Triclinic YIn2Ga9N12 from first principles

This crystal was built from InGa3N4 (Pm; itself made from GaN by substitution) by replacing 33.3% of the In by Y in an ordered pattern.

How was it computed?
Structure relaxed by PBE in our DFT code. Also run on that structure: the hybrid HSE06@PBE (GPAW).

Computing times, on virtual CPUs of a shared Intel Xeon (Granite Rapids) server
Method | k-points | One run
PBE (our DFT code) | 4×4×3 | 3.9 min on 2 CPUs
r2SCAN (our DFT code) | 4×4×3 | 2.7 min on 2 CPUs
HSE06@PBE (GPAW) | 2×2×2 | not given
One run is the wall time to compute the 24-atom cell from scratch, at fixed geometry with those k-points, plus any analysis of its bands, orbitals and charges, which differs between methods.

What does the calculation predict?
Property | Method and value
Band gap (eV) | PBE gives 1.19, HSE06@PBE gives 2.27
Formation energy (eV/atom) | PBE gives −0.372
Volume per atom (Å³) | PBE gives 12.94

In PBE the gap is direct in this ordered cell; the valence edge is mainly N p; the conduction edge is mainly N s and Ga s. r2SCAN in our DFT code disagrees on the formation energy, giving −0.577 eV/atom.

What is known of its stability?
At 0 K, the machine-learned potential PET-OMat-S finds no imaginary vibration at the zone centre.

Where are the atoms?
The crystal is triclinic (P1). Its primitive cell in POSCAR format:
YIn2Ga9N12
1.0
5.3877 -3.3086 0.0135
0.0133 3.3068 5.8011
-5.391 -6.6225 -0.0073
N Ga Y In
12 9 1 2
Direct
0.5056 0.3008 0.6449
0.8496 0.3145 0.9812
0.1862 0.316 0.3168
0.301 0.168 0.9342
0.636 0.1695 0.2669
0.9661 0.1667 0.5983
0.866 0.8636 0.0064
0.1929 0.8538 0.3271
0.5259 0.86 0.6651
0.3301 0.6643 0.9174
0.6563 0.6647 0.2549
0.9961 0.6657 0.5838
0.2713 0.3213 0.774
0.6082 0.3289 0.1099
0.9444 0.329 0.4424
0.7158 0.1648 0.7218
0.0547 0.1696 0.0601
0.3843 0.1627 0.3884
0.6174 0.8427 0.1169
0.9484 0.8387 0.444
0.2805 0.8421 0.7779
0.7183 0.6615 0.7243
0.0586 0.664 0.0531
0.3861 0.6669 0.3903